MnFeAl2 (Fm-3m)

The starting structure is a calculated one from the Alexandria database (agm002133493).

How was it computed?
The geometry is from PBEsol (our DFT code, 420 eV cutoff) under symmetry constraints. Single-point runs followed with the hybrid HSE06 (our DFT code). Values from the machine-learned potential MACE-MPA-0 follow a separate relaxation.

Computing times, on virtual CPUs of a shared AMD EPYC server
Method | k-points | One run
PBEsol (our DFT code) | 12×12×12 | 29 s on 1 CPU
HSE06 (our DFT code) | 11×11×11 | 29 s on 8 CPUs
MACE-MPA-0 | n/a | under 1 s on 1 CPU
PBEsol+DMFT (w2dynamics) | 10×10×10 | not given
One run is the wall time to compute the 4-atom cell from scratch, at fixed geometry with those k-points, plus any analysis of its bands, orbitals and charges, which differs between methods. DMFT's k-points and times are for primitive cells, which can have fewer atoms, and one run covers its bands and all the iterations of its loop.

The formation energy's elemental references include antiferromagnetic fcc Mn. HSE06 tends to make a metal's bands too wide and its moments too large, so a GGA is often nearer to measurement. Bulk MnFeAl2 was computed with parallel spins. At its relaxed geometry under PBEsol, one antiparallel start ends about 25 meV per magnetic atom higher, and no other order was tried.

Where are the atoms?
data_MnFeAl2
_symmetry_space_group_name_H-M 'Fm-3m'
_symmetry_Int_Tables_number 225
_cell_length_a 5.769
_cell_length_b 5.769
_cell_length_c 5.769
_cell_angle_alpha 90
_cell_angle_beta 90
_cell_angle_gamma 90
loop_
_atom_site_label
_atom_site_fract_x
_atom_site_fract_y
_atom_site_fract_z
Al1 0.25 0.25 0.25
Mn1 0 0 0
Fe1 0 0 0.5

What does the calculation predict?
Formation energy (eV/atom): PBEsol gives −0.272, MACE-MPA-0 gives −0.293
Spin moment per atom (μB): PBEsol gives 0.66, HSE06 gives 1.45
Volume per atom (Å³): PBEsol gives 12.00, MACE-MPA-0 gives 12.34
Bulk modulus (GPa): MACE-MPA-0 gives 105

It has no band gap in PBEsol, and the states at the Fermi level are mainly Mn d and Fe d. It has none in HSE06 either. Dynamical mean-field theory (PBEsol+DMFT in w2dynamics; U = 6.6 eV and J = 0.82 eV on Fe d; U = 6 eV and J = 0.76 eV on Mn d) describes the paramagnet at 600 K. Such results depend on U and J. The paramagnet is a metal whose carriers scatter strongly off the large moments of Mn, so no mass enhancement is given. It has unscreened d moments of up to 2.2 μB.

What has been measured?
The measured saturation moment per atom is 0.44 μB at 2 K (Bhowmik et al., 2026; one of 2 reports; on samples of about this composition whose sites are disordered; it includes the orbital moment), while PBEsol gives 0.66 μB.

What is known of its stability?
At 0 K, PBEsol finds almost no stiffness against one strain, though PBEsol in the program Quantum ESPRESSO finds no imaginary vibration at the zone centre.